Mg3BIn (Pm-3m)

This crystal was derived from Sc3BPb (Pm-3m) by replacing Pb by In, then replacing Sc by Mg.

PBE: plane-wave DFT, gave the structure
MACE-MPA-0: machine-learned potential, relaxed for itself

Computing times, on virtual CPUs of a shared Intel Xeon (Granite Rapids) server
Method | k-points | One run
PBE | 8×8×8 | 13 s on 1 CPU
MACE-MPA-0 | n/a | under 1 s on 1 CPU
One run is the wall time to compute the 5-atom cell from scratch, at fixed geometry with those k-points, plus any analysis of its bands, orbitals and charges, which differs between methods.

The density of states is a broadened average over interpolated bands, and can be 20% or more from the value at the Fermi level itself. PBE: This metal's shear constants change too much with the k-mesh or smearing to give.

The crystal is cubic (Pm-3m). Its primitive cell in JSON:
{"lattice_angstrom": [[3.2861, 0.0, 3.2861], [0.0, 4.6473, 0.0], [-3.2861, 0.0, 3.2861]], "species": ["B", "Mg", "Mg", "Mg", "In"], "fractional": [[0.5, 0.5, 0.5], [0.5, 0.5, 0.0], [0.0, 0.5, 0.5], [0.5, 0.0, 0.5], [0.0, 0.0, 0.0]]}

Property | Method and value
Formation energy (eV/atom) | PBE gives 0.161, MACE-MPA-0 gives 0.169
Volume per atom (Å³) | PBE gives 20.07, MACE-MPA-0 gives 19.42
Bulk modulus (GPa) | PBE gives 49, MACE-MPA-0 gives 56
Density of states at E_F (states/eV per atom) | PBE gives 0.42
Highest phonon at Γ (cm⁻¹) | PBE gives 526, MACE-MPA-0 gives 504

It has no band gap in PBE, and the states at the Fermi level are mainly In p and B p.

At 0 K, PBE finds no imaginary vibration at the zone centre. In PBE it is unstable against its elements.